Relaxed structures: W

In pure W, a fraction x of the W atoms was replaced by Ta. Every composition used one cell of 8 atoms, and the atoms and the lattice relaxed.

W (Im-3m), relaxed in vdW-DF3-opt2 (Quantum ESPRESSO):
{"group": "Im-3m", "cell": {"a": 3.167}, "sites": [["W", "2a", 0, 0, 0]]}

Ta3W5 (Im-3m), relaxed in r2SCAN+D3(BJ)-ATM+SOC (our DFT code):
{"group": "Im-3m", "cell": {"a": 6.405}, "sites": [["Ta", "6b", 0, 0, 0.5], ["W", "2a", 0, 0, 0], ["W", "8c", 0.25, 0.25, 0.25]]}

Ta5W3 (Im-3m), relaxed in r2SCAN (our DFT code):
{"group": "Im-3m", "cell": {"a": 6.49}, "sites": [["Ta", "2a", 0, 0, 0], ["Ta", "8c", 0.25, 0.25, 0.25], ["W", "6b", 0, 0, 0.5]]}

Ta5W3 (Im-3m), relaxed in PBEsol (our DFT code):
{"group": "Im-3m", "cell": {"a": 6.452}, "sites": [["Ta", "2a", 0, 0, 0], ["Ta", "8c", 0.25, 0.25, 0.25], ["W", "6b", 0, 0, 0.5]]}

Ta5W3 (Im-3m), relaxed in BLYP (Quantum ESPRESSO):
{"group": "Im-3m", "cell": {"a": 6.588}, "sites": [["Ta", "2a", 0, 0, 0], ["Ta", "8c", 0.25, 0.25, 0.25], ["W", "6b", 0, 0, 0.5]]}

Ta5W3 (Im-3m), relaxed in vdW-DF3-opt2 (Quantum ESPRESSO):
{"group": "Im-3m", "cell": {"a": 6.48}, "sites": [["Ta", "2a", 0, 0, 0], ["Ta", "8c", 0.25, 0.25, 0.25], ["W", "6b", 0, 0, 0.5]]}

Ta5W3 (Im-3m), relaxed in r2SCAN+D3(BJ)-ATM+SOC (our DFT code):
{"group": "Im-3m", "cell": {"a": 6.475}, "sites": [["Ta", "2a", 0, 0, 0], ["Ta", "8c", 0.25, 0.25, 0.25], ["W", "6b", 0, 0, 0.5]]}

Ta5W3 (Im-3m), relaxed in HSE06 (our DFT code):
{"group": "Im-3m", "cell": {"a": 6.49}, "sites": [["Ta", "2a", 0, 0, 0], ["Ta", "8c", 0.25, 0.25, 0.25], ["W", "6b", 0, 0, 0.5]]}

Ta3W (P4/mmm), relaxed in r2SCAN+D3(BJ)-ATM+SOC (our DFT code):
{"group": "P4/mmm", "cell": {"a": 4.605, "c": 3.257}, "sites": [["Ta", "1a", 0, 0, 0], ["Ta", "2e", 0, 0.5, 0.5], ["W", "1c", 0.5, 0.5, 0]]}

Ta (Im-3m), relaxed in BLYP (Quantum ESPRESSO):
{"group": "Im-3m", "cell": {"a": 3.352}, "sites": [["Ta", "2a", 0, 0, 0]]}

Ta (Im-3m), relaxed in vdW-DF3-opt2 (Quantum ESPRESSO):
{"group": "Im-3m", "cell": {"a": 3.296}, "sites": [["Ta", "2a", 0, 0, 0]]}

Ta (Im-3m), relaxed in r2SCAN+D3(BJ)-ATM+SOC (our DFT code):
{"group": "Im-3m", "cell": {"a": 3.298}, "sites": [["Ta", "2a", 0, 0, 0]]}
